Crystal record: SnZrWTe6 (P3m1)

SnZrWTe6 was built from SnZrMoSe6 (P3m1; itself made from SnSe2 by substitution) by replacing Mo by W, then replacing Se by Te.

How was it computed?
VASP relaxed the cell in rev-vdW-DF2, with PBE PAW potentials (Zr_sv, Sn_d, Te, W_sv), a 450 eV cutoff, Gaussian smearing of 0.1 eV. That geometry also served for r2SCAN+rVV10 (VASP).

Computing times, on virtual CPUs of a shared server
Method | k-points | One run
rev-vdW-DF2 (VASP) | 9×9×2 | 3.9 min on 2 CPUs
r2SCAN+rVV10 (VASP) | 9×9×2 | 41 min on 2 CPUs
One run is the wall time to compute the 9-atom cell from scratch, at fixed geometry with those k-points, plus any analysis of its bands, orbitals and charges, which differs between methods.

A machine-learned potential finds that this structure, once disturbed, distorts and gains at least 59 meV per atom. The density of states is a broadened average over interpolated bands, and can be 20% or more from the value at the Fermi level itself.

Where are the atoms?
Trigonal, P3m1 (No. 156), with a = 3.877 Å, c = 20.024 Å
Te 1c (2/3, 1/3, 0.2530), 1b (1/3, 2/3, 0.0982), 1c (2/3, 1/3, 0.5691), 1b (1/3, 2/3, 0.4191), 1c (2/3, 1/3, 0.9078), 1b (1/3, 2/3, 0.7526)
Zr 1a (0, 0, 0.6611)
W 1a (0, 0, 0.3362)
Sn 1a (0, 0, 0.0028)

What does the calculation predict?
Method | Formation energy (eV/atom) | Volume per atom (Å³) | Density of states at E_F (states/eV per atom)
rev-vdW-DF2 | −0.220 | 28.96 | 0.54
r2SCAN+rVV10 | n/a | n/a | 0.45

It has no band gap in rev-vdW-DF2, and the states at the Fermi level are mainly Te p and W d.